Relaxed structures: InGaSb2

One point defect at a time was put into InGaSb2: Ga-on-In antisite; Sb-on-In antisite. The perfect cell has 32 atoms. Its lattice was held, and the atoms relaxed.

A neutral Ga-on-In antisite in InGaSb2 (P-4m2), 32-atom cell, relaxed in PBE (VASP):
{"group": "I-42m", "cell": {"a": 12.841, "c": 12.887}, "sites": [["Ga", "2a", 0, 0, 0], ["Ga", "16j", 0.0006, 0.2481, 0.7524], ["In", "2b", 0, 0, 0.5], ["In", "4c", 0, 0.5, 0], ["In", "8i", 0.2486, 0.2486, 0.9998], ["Sb", "8i", 0.1196, 0.1196, 0.127], ["Sb", "8i", 0.1258, 0.1258, 0.6333], ["Sb", "16j", 0.1244, 0.3737, 0.3657]]}

A neutral Sb-on-In antisite in InGaSb2 (P-4m2), 32-atom cell, relaxed in PBE (VASP):
{"group": "I-42m", "cell": {"a": 12.841, "c": 12.887}, "sites": [["Ga", "16j", 0.0015, 0.2518, 0.7469], ["In", "2b", 0, 0, 0.5], ["In", "4c", 0, 0.5, 0], ["In", "8i", 0.2491, 0.2491, 0.9992], ["Sb", "2a", 0, 0, 0], ["Sb", "8i", 0.1256, 0.1256, 0.6317], ["Sb", "8i", 0.1286, 0.1286, 0.1415], ["Sb", "16j", 0.124, 0.3748, 0.867]]}
